Relaxed structures: Cd2GaBiO6

In Cd2GaBiO6, every Ga atom was replaced by Al, Sc or In. Each began in the structure of Cd2GaBiO6, and the atoms and the lattice relaxed within its symmetry.

Cd2GaBiO6 (R3), relaxed in HSE06 (VASP):
{"group": "R3", "cell": {"a": 5.504, "c": 13.952}, "sites": [["Bi", "3a", 0, 0, 0.0029], ["Cd", "3a", 0, 0, 0.2316], ["Cd", "3a", 0, 0, 0.7313], ["Ga", "3a", 0, 0, 0.5007], ["O", "9b", 0.0048, 0.6081, 0.7642], ["O", "9b", 0.021, 0.4046, 0.2606]]}

Cd2AlBiO6 (R3), relaxed in PBEsol (VASP):
{"group": "R3", "cell": {"a": 5.466, "c": 13.684}, "sites": [["Al", "3a", 0, 0, 0.4977], ["Bi", "3a", 0, 0, 0.9973], ["Cd", "3a", 0, 0, 0.2646], ["Cd", "3a", 0, 0, 0.764], ["O", "9b", 0.0068, 0.6068, 0.2356], ["O", "9b", 0.0774, 0.3621, 0.0762]]}

Cd2ScBiO6 (R3), relaxed in PBEsol (VASP):
{"group": "R3", "cell": {"a": 5.586, "c": 14.403}, "sites": [["Bi", "3a", 0, 0, 0.9963], ["Cd", "3a", 0, 0, 0.275], ["Cd", "3a", 0, 0, 0.7726], ["O", "9b", 0.0593, 0.7096, 0.5691], ["O", "9b", 0.0605, 0.3503, 0.0695], ["Sc", "3a", 0, 0, 0.4994]]}

Cd2ScBiO6 (R3), relaxed in r2SCAN (VASP):
{"group": "R3", "cell": {"a": 5.603, "c": 14.426}, "sites": [["Bi", "3a", 0, 0, 0.0038], ["Cd", "3a", 0, 0, 0.2277], ["Cd", "3a", 0, 0, 0.7257], ["O", "9b", 0.0147, 0.3942, 0.2639], ["O", "9b", 0.0169, 0.6224, 0.7637], ["Sc", "3a", 0, 0, 0.5009]]}

Cd2InBiO6 (R3), relaxed in PBEsol (VASP):
{"group": "R3", "cell": {"a": 5.65, "c": 14.503}, "sites": [["Bi", "3a", 0, 0, 0.0025], ["Cd", "3a", 0, 0, 0.2243], ["Cd", "3a", 0, 0, 0.7225], ["In", "3a", 0, 0, 0.4985], ["O", "9b", 0.0181, 0.3877, 0.2659], ["O", "9b", 0.0281, 0.7233, 0.0986]]}

Cd2InBiO6 (R3), relaxed in r2SCAN (VASP):
{"group": "R3", "cell": {"a": 5.657, "c": 14.505}, "sites": [["Bi", "3a", 0, 0, 0.0029], ["Cd", "3a", 0, 0, 0.2251], ["Cd", "3a", 0, 0, 0.7236], ["In", "3a", 0, 0, 0.4992], ["O", "9b", 0.0153, 0.3888, 0.2656], ["O", "9b", 0.0271, 0.635, 0.7645]]}

Cd2AlBiO6 (R3), held on the lattice of Cd2GaBiO6, relaxed in HSE06 (VASP):
{"group": "R3", "cell": {"a": 5.504, "c": 13.951}, "sites": [["Al", "3a", 0, 0, 0.5024], ["Bi", "3a", 0, 0, 0.0035], ["Cd", "3a", 0, 0, 0.233], ["Cd", "3a", 0, 0, 0.7334], ["O", "9b", 0.0238, 0.4115, 0.2585], ["O", "9b", 0.0687, 0.7317, 0.0977]]}

Cd2AlBiO6 (R3), held on the lattice of Cd2GaBiO6, relaxed in PBEsol (VASP):
{"group": "R3", "cell": {"a": 5.525, "c": 13.966}, "sites": [["Al", "3a", 0, 0, 0.5022], ["Bi", "3a", 0, 0, 0.0027], ["Cd", "3a", 0, 0, 0.2315], ["Cd", "3a", 0, 0, 0.7322], ["O", "9b", 0.0296, 0.4101, 0.2584], ["O", "9b", 0.0647, 0.7266, 0.0991]]}

Cd2AlBiO6 (R3), held on the lattice of Cd2GaBiO6, relaxed in r2SCAN (VASP):
{"group": "R3", "cell": {"a": 5.529, "c": 13.936}, "sites": [["Al", "3a", 0, 0, 0.4976], ["Bi", "3a", 0, 0, 0.997], ["Cd", "3a", 0, 0, 0.2664], ["Cd", "3a", 0, 0, 0.7666], ["O", "9b", 0.0059, 0.6039, 0.235], ["O", "9b", 0.0789, 0.3608, 0.0754]]}
